Relaxed structures: Ti3CrC4

In Ti3CrC4, every C atom was replaced by B, Si or Ge. Each began in the structure of Ti3CrC4, and the atoms and the lattice relaxed within its symmetry.

Ti3CrB4 (R-3m), held on the lattice of Ti3CrC4, relaxed in PBEsol (Quantum ESPRESSO):
{"group": "R-3m", "cell": {"a": 2.986, "c": 29.23}, "sites": [["B", "6c", 0, 0, 0.1236], ["B", "6c", 0, 0, 0.3693], ["Cr", "3a", 0, 0, 0], ["Ti", "3b", 0, 0, 0.5], ["Ti", "6c", 0, 0, 0.2536]]}
